Crystal record: Ru2MgGa (I4/mmm)

Ru2MgGa was modelled from Fe2ZnGa (I4/mmm) by replacing Fe by Ru, then replacing Zn by Mg.

How was it computed?
PBEsol: plane-wave DFT (our DFT code), gave the structure
PET-OMat-S: machine-learned potential, relaxed for itself
r2SCAN: meta-GGA DFT (our DFT code), relaxed for itself

Computing times, on virtual CPUs of a shared AMD EPYC server
Method | k-points | One run
PBEsol (our DFT code) | 10×10×10 | 96 s on 1 CPU
r2SCAN (our DFT code) | 10×10×10 | 91 s on 1 CPU
PET-OMat-S | n/a | under 1 s on 1 CPU
PBEsol+DMFT (w2dynamics) | 10×10×10 | not given
One run is the wall time to compute the 8-atom cell from scratch, at fixed geometry with those k-points, plus any analysis of its bands, orbitals and charges, which differs between methods. DMFT's k-points and times are for primitive cells, which can have fewer atoms, and one run covers its bands and all the iterations of its loop.

The density of states is a broadened average over interpolated bands, and can be 20% or more from the value at the Fermi level itself. The spins were started parallel, and another order may lie lower.

Where are the atoms?
The crystal is tetragonal, I4/mmm (No. 139), with a = 3.762 Å, c = 16.563 Å. Its sites are Ru 4c (0, 1/2, 0), 4e (0, 0, 0.1179); Mg 4d (0, 1/2, 1/4); Ga 4e (0, 0, 0.3881).

What is known of its stability?
At 0 K, PBEsol finds no imaginary vibration at the zone centre, though r2SCAN finds it unstable against strain. In PBEsol it is unstable against its elements.

What does the calculation predict?
Formation energy (eV/atom): PBEsol gives 0.035, PET-OMat-S gives 0.024
Spin moment per atom (μB): PBEsol gives 0.05, r2SCAN gives 0.25
Volume per atom (Å³): PBEsol gives 14.65, PET-OMat-S gives 15.22
Bulk modulus (GPa): PBEsol gives 152
Density of states at E_F (states/eV per atom): PBEsol gives 0.95, r2SCAN gives 0.67
Shear modulus (GPa): PBEsol gives 45
Highest phonon at Γ (cm⁻¹): PBEsol gives 394, PET-OMat-S gives 372

It has no band gap in PBEsol, and the states at the Fermi level are mainly Ru d. r2SCAN-L in the program VASP has no result, as it failed a test of convergence. The hybrid HSE06 in our DFT code has no result, as its electronic state failed the program's own checks. Dynamical mean-field theory (PBEsol+DMFT in w2dynamics; U = 4.7 eV and J = 0.62 eV on Ru d) describes the paramagnet at 600 K. Such results depend on U and J. The paramagnet is a Fermi liquid. It has a mass enhancement of 1.3 and no large unscreened d moment.